Nb2Sn3S3Se7 (P3m1)

Nb2Sn3S3Se7 was derived from Ta2Sn3S3Se7 (P3m1; itself made from SnSe2 by substitution) by replacing Ta by Nb.

Method
r2SCAN+rVV10: meta-GGA DFT (VASP), gave the structure
HSE06: hybrid DFT (VASP), at the r2SCAN+rVV10 geometry
rev-vdW-DF2: plane-wave DFT (VASP), relaxed for itself

Computing times, on virtual CPUs of a shared AMD EPYC server
Method | k-points | One run
r2SCAN+rVV10 (VASP) | 10×10×1 | 4.1 min on 16 CPUs
rev-vdW-DF2 (VASP) | 10×10×1 | 3.1 min on 8 CPUs
MS-B86bl (VASP) | 10×10×1 | 5.9 min on 4 CPUs
HSE06 (VASP) | 10×10×1 | 47 min on 16 CPUs
One run is the wall time to compute the 15-atom cell from scratch, at fixed geometry with those k-points, plus any analysis of its bands, orbitals and charges, which differs between methods. HSE06 (VASP) takes its exact exchange from every second k-point along each axis.

The formation energy's elemental references include the S8 molecule. HSE06 tends to make a metal's bands too wide and its moments too large, so a GGA is often nearer to measurement. The density of states is a broadened average over interpolated bands, and can be 20% or more from the value at the Fermi level itself.

Structure
The crystal is trigonal (P3m1). Its primitive cell in POSCAR format:
Nb2Sn3S3Se7
1.0
3.6643 0 0
-1.8321 3.1734 0
0 0 30.6146
S Se Sn Nb
3 7 3 2
Direct
0.6667 0.3333 0.3465
0.6667 0.3333 0.7554
0.3333 0.6667 0.847
0.6667 0.3333 0.1488
0.3333 0.6667 0.0505
0.3333 0.6667 0.2515
0.6667 0.3333 0.5519
0.3333 0.6667 0.4478
0.3333 0.6667 0.6584
0.6667 0.3333 0.9439
0 0 0.9971
0 0 0.3947
0 0 0.6052
0 0 0.2001
0 0 0.8012

Properties
Property | r2SCAN+rVV10 | HSE06 | rev-vdW-DF2
Formation energy (eV/atom) | −0.660 | n/a | −0.559
Volume per atom (Å³) | 23.73 | n/a | 23.49
Density of states within 0.4 eV of E_F (states/eV per atom) | 0.30 | 0.23 | 0.35

It has no band gap in r2SCAN+rVV10, and the states at the Fermi level are mainly Nb d. It has none in HSE06 either.